Relaxed structures: LuVO4

In LuVO4, a fraction x of the Lu atoms was replaced by In. Every composition used one cell of 12 atoms with 2 of these sites, and the atoms and the lattice relaxed.

LuVO4 (I41/amd), relaxed in MS-B86bl (VASP):
{"group": "I4_1/amd", "origin": 2, "cell": {"a": 7.095, "c": 6.255}, "sites": [["Lu", "4b", 0, 0.25, 0.375], ["O", "16h", 0, 0.0635, 0.699], ["V", "4a", 0, 0.25, 0.875]]}

LuVO4 (I41/amd), relaxed in B3LYP+SOC (our DFT code):
{"group": "I4_1/amd", "origin": 2, "cell": {"a": 7.082, "c": 6.268}, "sites": [["Lu", "4b", 0, 0.25, 0.375], ["O", "16h", 0, 0.0647, 0.7012], ["V", "4a", 0, 0.25, 0.875]]}

LuInV2O8 (I-4m2), relaxed in PBEsol (our DFT code):
{"group": "I-4m2", "cell": {"a": 6.924, "c": 6.217}, "sites": [["In", "2c", 0, 0.5, 0.25], ["Lu", "2a", 0, 0, 0], ["O", "8i", 0, 0.1905, 0.3245], ["O", "8i", 0, 0.3091, 0.9228], ["V", "2b", 0, 0, 0.5], ["V", "2d", 0, 0.5, 0.75]]}

LuInV2O8 (I-4m2), relaxed in AM05 (VASP):
{"group": "I-4m2", "cell": {"a": 6.949, "c": 6.23}, "sites": [["In", "2c", 0, 0.5, 0.25], ["Lu", "2a", 0, 0, 0], ["O", "8i", 0, 0.1903, 0.3248], ["O", "8i", 0, 0.3095, 0.9228], ["V", "2b", 0, 0, 0.5], ["V", "2d", 0, 0.5, 0.75]]}

LuInV2O8 (I-4m2), relaxed in MS-B86bl (VASP):
{"group": "I-4m2", "cell": {"a": 7.013, "c": 6.292}, "sites": [["In", "2c", 0, 0.5, 0.25], ["Lu", "2a", 0, 0, 0], ["O", "8i", 0, 0.1898, 0.3249], ["O", "8i", 0, 0.3101, 0.9229], ["V", "2b", 0, 0, 0.5], ["V", "2d", 0, 0.5, 0.75]]}

LuInV2O8 (I-4m2), relaxed in r2SCAN+rVV10 (our DFT code):
{"group": "I-4m2", "cell": {"a": 6.903, "c": 6.235}, "sites": [["In", "2c", 0, 0.5, 0.25], ["Lu", "2a", 0, 0, 0], ["O", "8i", 0, 0.191, 0.3253], ["O", "8i", 0, 0.3097, 0.9233], ["V", "2b", 0, 0, 0.5], ["V", "2d", 0, 0.5, 0.75]]}

LuInV2O8 (I-4m2), relaxed in B3LYP+SOC (our DFT code):
{"group": "I-4m2", "cell": {"a": 6.977, "c": 6.307}, "sites": [["In", "2c", 0, 0.5, 0.25], ["Lu", "2a", 0, 0, 0], ["O", "8i", 0, 0.1895, 0.3277], ["O", "8i", 0, 0.3112, 0.921], ["V", "2b", 0, 0, 0.5], ["V", "2d", 0, 0.5, 0.75]]}

InVO4 (I41/amd), unstable to distortion according to a learned potential, relaxed in r2SCAN+rVV10 (our DFT code):
{"group": "I4_1/amd", "origin": 2, "cell": {"a": 6.789, "c": 6.313}, "sites": [["In", "4b", 0, 0.25, 0.375], ["O", "16h", 0, 0.0548, 0.7047], ["V", "4a", 0, 0.25, 0.875]]}

InVO4 (I41/amd), unstable to distortion according to a learned potential, relaxed in B3LYP+SOC (our DFT code):
{"group": "I4_1/amd", "origin": 2, "cell": {"a": 6.834, "c": 6.417}, "sites": [["In", "4b", 0, 0.25, 0.375], ["O", "16h", 0, 0.0552, 0.7083], ["V", "4a", 0, 0.25, 0.875]]}
